Relaxed structures: Hf4C2GeZn

In Hf4C2GeZn, every C atom was replaced by B or Si. Each began in the structure of Hf4C2GeZn, and the atoms and the lattice relaxed within its symmetry.

Hf4C2GeZn (P-6m2), relaxed in PBEsol (VASP):
{"group": "P-6m2", "cell": {"a": 3.249, "c": 13.768}, "sites": [["C", "2h", "1/3", "2/3", 0.254], ["Ge", "1b", 0, 0, 0.5], ["Hf", "2g", 0, 0, 0.1636], ["Hf", "2i", "2/3", "1/3", 0.3443], ["Zn", "1e", "2/3", "1/3", 0]]}

Hf4C2GeZn (P-6m2), relaxed in PBEsol+SOC (our DFT code):
{"group": "P-6m2", "cell": {"a": 3.248, "c": 13.751}, "sites": [["C", "2h", "1/3", "2/3", 0.2539], ["Ge", "1b", 0, 0, 0.5], ["Hf", "2g", 0, 0, 0.1633], ["Hf", "2i", "2/3", "1/3", 0.3444], ["Zn", "1e", "2/3", "1/3", 0]]}

Hf4C2GeZn (P-6m2), relaxed in r2SCAN+SOC (our DFT code):
{"group": "P-6m2", "cell": {"a": 3.276, "c": 13.792}, "sites": [["C", "2h", "1/3", "2/3", 0.2545], ["Ge", "1b", 0, 0, 0.5], ["Hf", "2g", 0, 0, 0.1635], ["Hf", "2i", "2/3", "1/3", 0.345], ["Zn", "1e", "2/3", "1/3", 0]]}

Hf4C2GeZn (P-6m2), relaxed in mBEEF (VASP):
{"group": "P-6m2", "cell": {"a": 3.251, "c": 13.795}, "sites": [["C", "2h", "1/3", "2/3", 0.2549], ["Ge", "1b", 0, 0, 0.5], ["Hf", "2g", 0, 0, 0.1653], ["Hf", "2i", "2/3", "1/3", 0.3445], ["Zn", "1e", "2/3", "1/3", 0]]}

Hf4C2GeZn (P-6m2), relaxed in HISS (our DFT code):
{"group": "P-6m2", "cell": {"a": 3.271, "c": 13.887}, "sites": [["C", "2h", "1/3", "2/3", 0.2564], ["Ge", "1b", 0, 0, 0.5], ["Hf", "2g", 0, 0, 0.1667], ["Hf", "2i", "2/3", "1/3", 0.3461], ["Zn", "1e", "2/3", "1/3", 0]]}

Hf4C2GeZn (P-6m2), relaxed in HSE06 (our DFT code):
{"group": "P-6m2", "cell": {"a": 3.278, "c": 13.938}, "sites": [["C", "2h", "1/3", "2/3", 0.2562], ["Ge", "1b", 0, 0, 0.5], ["Hf", "2g", 0, 0, 0.1667], ["Hf", "2i", "2/3", "1/3", 0.3459], ["Zn", "1e", "2/3", "1/3", 0]]}

Hf4C2GeZn (P-6m2), relaxed in optB88-vdW (CP2K):
{"group": "P-6m2", "cell": {"a": 3.288, "c": 13.891}, "sites": [["C", "2h", "1/3", "2/3", 0.2537], ["Ge", "1b", 0, 0, 0.5], ["Hf", "2g", 0, 0, 0.1633], ["Hf", "2i", "2/3", "1/3", 0.3433], ["Zn", "1e", "2/3", "1/3", 0]]}

Hf4B2GeZn (P-6m2), relaxed in PBEsol (VASP):
{"group": "P-6m2", "cell": {"a": 3.372, "c": 13.586}, "sites": [["B", "2h", "1/3", "2/3", 0.2514], ["Ge", "1b", 0, 0, 0.5], ["Hf", "2g", 0, 0, 0.1574], ["Hf", "2i", "2/3", "1/3", 0.3473], ["Zn", "1e", "2/3", "1/3", 0]]}

Hf4B2GeZn (P-6m2), relaxed in PBEsol+SOC (our DFT code):
{"group": "P-6m2", "cell": {"a": 3.367, "c": 13.585}, "sites": [["B", "2h", "1/3", "2/3", 0.2515], ["Ge", "1b", 0, 0, 0.5], ["Hf", "2g", 0, 0, 0.1573], ["Hf", "2i", "2/3", "1/3", 0.3473], ["Zn", "1e", "2/3", "1/3", 0]]}

Hf4B2GeZn (P-6m2), relaxed in r2SCAN+SOC (our DFT code):
{"group": "P-6m2", "cell": {"a": 3.405, "c": 13.607}, "sites": [["B", "2h", "1/3", "2/3", 0.252], ["Ge", "1b", 0, 0, 0.5], ["Hf", "2g", 0, 0, 0.1578], ["Hf", "2i", "2/3", "1/3", 0.3477], ["Zn", "1e", "2/3", "1/3", 0]]}

Hf4B2GeZn (P-6m2), relaxed in mBEEF (VASP):
{"group": "P-6m2", "cell": {"a": 3.375, "c": 13.612}, "sites": [["B", "2h", "1/3", "2/3", 0.2522], ["Ge", "1b", 0, 0, 0.5], ["Hf", "2g", 0, 0, 0.1592], ["Hf", "2i", "2/3", "1/3", 0.3472], ["Zn", "1e", "2/3", "1/3", 0]]}

Hf4B2GeZn (P-6m2), relaxed in HISS (our DFT code):
{"group": "P-6m2", "cell": {"a": 3.371, "c": 14.174}, "sites": [["B", "2h", "1/3", "2/3", 0.2589], ["Ge", "1b", 0, 0, 0.5], ["Hf", "2g", 0, 0, 0.1664], ["Hf", "2i", "2/3", "1/3", 0.3498], ["Zn", "1e", "2/3", "1/3", 0]]}

Hf4B2GeZn (P-6m2), relaxed in HSE06 (our DFT code):
{"group": "P-6m2", "cell": {"a": 3.375, "c": 14.212}, "sites": [["B", "2h", "1/3", "2/3", 0.2585], ["Ge", "1b", 0, 0, 0.5], ["Hf", "2g", 0, 0, 0.1662], ["Hf", "2i", "2/3", "1/3", 0.3496], ["Zn", "1e", "2/3", "1/3", 0]]}

Hf4B2GeZn (P-6m2), relaxed in optB88-vdW (CP2K):
{"group": "P-6m2", "cell": {"a": 3.412, "c": 13.762}, "sites": [["B", "2h", "1/3", "2/3", 0.2513], ["Ge", "1b", 0, 0, 0.5], ["Hf", "2g", 0, 0, 0.1581], ["Hf", "2i", "2/3", "1/3", 0.3454], ["Zn", "1e", "2/3", "1/3", 0]]}

Hf4Si2GeZn (P-6m2), relaxed in PBEsol (VASP):
{"group": "P-6m2", "cell": {"a": 3.604, "c": 13.642}, "sites": [["Ge", "1b", 0, 0, 0.5], ["Hf", "2g", 0, 0, 0.1371], ["Hf", "2i", "2/3", "1/3", 0.3677], ["Si", "2h", "1/3", "2/3", 0.253], ["Zn", "1e", "2/3", "1/3", 0]]}

Hf4Si2GeZn (P-6m2), relaxed in PBEsol+SOC (our DFT code):
{"group": "P-6m2", "cell": {"a": 3.604, "c": 13.621}, "sites": [["Ge", "1b", 0, 0, 0.5], ["Hf", "2g", 0, 0, 0.1372], ["Hf", "2i", "2/3", "1/3", 0.3676], ["Si", "2h", "1/3", "2/3", 0.253], ["Zn", "1e", "2/3", "1/3", 0]]}

Hf4Si2GeZn (P-6m2), relaxed in r2SCAN+SOC (our DFT code):
{"group": "P-6m2", "cell": {"a": 3.669, "c": 13.517}, "sites": [["Ge", "1b", 0, 0, 0.5], ["Hf", "2g", 0, 0, 0.1374], ["Hf", "2i", "2/3", "1/3", 0.3684], ["Si", "2h", "1/3", "2/3", 0.2533], ["Zn", "1e", "2/3", "1/3", 0]]}

Hf4Si2GeZn (P-6m2), relaxed in mBEEF (VASP):
{"group": "P-6m2", "cell": {"a": 3.618, "c": 13.571}, "sites": [["Ge", "1b", 0, 0, 0.5], ["Hf", "2g", 0, 0, 0.1387], ["Hf", "2i", "2/3", "1/3", 0.368], ["Si", "2h", "1/3", "2/3", 0.2538], ["Zn", "1e", "2/3", "1/3", 0]]}

Hf4Si2GeZn (P-6m2), relaxed in HISS (our DFT code):
{"group": "P-6m2", "cell": {"a": 3.647, "c": 13.723}, "sites": [["Ge", "1b", 0, 0, 0.5], ["Hf", "2g", 0, 0, 0.1411], ["Hf", "2i", "2/3", "1/3", 0.369], ["Si", "2h", "1/3", "2/3", 0.2555], ["Zn", "1e", "2/3", "1/3", 0]]}

Hf4Si2GeZn (P-6m2), relaxed in HSE06 (our DFT code):
{"group": "P-6m2", "cell": {"a": 3.652, "c": 13.754}, "sites": [["Ge", "1b", 0, 0, 0.5], ["Hf", "2g", 0, 0, 0.1403], ["Hf", "2i", "2/3", "1/3", 0.3683], ["Si", "2h", "1/3", "2/3", 0.2548], ["Zn", "1e", "2/3", "1/3", 0]]}

Hf4Si2GeZn (P-6m2), relaxed in optB88-vdW (CP2K):
{"group": "P-6m2", "cell": {"a": 3.686, "c": 13.619}, "sites": [["Ge", "1b", 0, 0, 0.5], ["Hf", "2g", 0, 0, 0.1374], ["Hf", "2i", "2/3", "1/3", 0.3668], ["Si", "2h", "1/3", "2/3", 0.2526], ["Zn", "1e", "2/3", "1/3", 0]]}

Hf4B2GeZn (P-6m2), held on the lattice of Hf4C2GeZn, relaxed in r2SCAN (our DFT code):
{"group": "P-6m2", "cell": {"a": 3.279, "c": 13.805}, "sites": [["B", "2h", "1/3", "2/3", 0.2534], ["Ge", "1b", 0, 0, 0.5], ["Hf", "2g", 0, 0, 0.1576], ["Hf", "2i", "2/3", "1/3", 0.3481], ["Zn", "1e", "2/3", "1/3", 0]]}

Hf4B2GeZn (P-6m2), held on the lattice of Hf4C2GeZn, relaxed in PBEsol (VASP):
{"group": "P-6m2", "cell": {"a": 3.249, "c": 13.769}, "sites": [["B", "2h", "1/3", "2/3", 0.2526], ["Ge", "1b", 0, 0, 0.5], ["Hf", "2g", 0, 0, 0.1569], ["Hf", "2i", "2/3", "1/3", 0.3481], ["Zn", "1e", "2/3", "1/3", 0]]}

Hf4B2GeZn (P-6m2), held on the lattice of Hf4C2GeZn, relaxed in PBEsol+SOC (our DFT code):
{"group": "P-6m2", "cell": {"a": 3.248, "c": 13.754}, "sites": [["B", "2h", "1/3", "2/3", 0.2526], ["Ge", "1b", 0, 0, 0.5], ["Hf", "2g", 0, 0, 0.1568], ["Hf", "2i", "2/3", "1/3", 0.3481], ["Zn", "1e", "2/3", "1/3", 0]]}

Hf4B2GeZn (P-6m2), held on the lattice of Hf4C2GeZn, relaxed in r2SCAN+SOC (our DFT code):
{"group": "P-6m2", "cell": {"a": 3.276, "c": 13.792}, "sites": [["B", "2h", "1/3", "2/3", 0.2533], ["Ge", "1b", 0, 0, 0.5], ["Hf", "2g", 0, 0, 0.1575], ["Hf", "2i", "2/3", "1/3", 0.3481], ["Zn", "1e", "2/3", "1/3", 0]]}

Hf4B2GeZn (P-6m2), held on the lattice of Hf4C2GeZn, relaxed in mBEEF (VASP):
{"group": "P-6m2", "cell": {"a": 3.251, "c": 13.796}, "sites": [["B", "2h", "1/3", "2/3", 0.2536], ["Ge", "1b", 0, 0, 0.5], ["Hf", "2g", 0, 0, 0.1588], ["Hf", "2i", "2/3", "1/3", 0.3479], ["Zn", "1e", "2/3", "1/3", 0]]}

Hf4B2GeZn (P-6m2), held on the lattice of Hf4C2GeZn, relaxed in HISS (our DFT code):
{"group": "P-6m2", "cell": {"a": 3.271, "c": 13.888}, "sites": [["B", "2h", "1/3", "2/3", 0.2564], ["Ge", "1b", 0, 0, 0.5], ["Hf", "2g", 0, 0, 0.1615], ["Hf", "2i", "2/3", "1/3", 0.3492], ["Zn", "1e", "2/3", "1/3", 0]]}

Hf4B2GeZn (P-6m2), held on the lattice of Hf4C2GeZn, relaxed in HSE06 (our DFT code):
{"group": "P-6m2", "cell": {"a": 3.278, "c": 13.94}, "sites": [["B", "2h", "1/3", "2/3", 0.2557], ["Ge", "1b", 0, 0, 0.5], ["Hf", "2g", 0, 0, 0.161], ["Hf", "2i", "2/3", "1/3", 0.3488], ["Zn", "1e", "2/3", "1/3", 0]]}

Hf4B2GeZn (P-6m2), held on the lattice of Hf4C2GeZn, relaxed in optB88-vdW (CP2K):
{"group": "P-6m2", "cell": {"a": 3.288, "c": 13.892}, "sites": [["B", "2h", "1/3", "2/3", 0.2526], ["Ge", "1b", 0, 0, 0.5], ["Hf", "2g", 0, 0, 0.1578], ["Hf", "2i", "2/3", "1/3", 0.3466], ["Zn", "1e", "2/3", "1/3", 0]]}
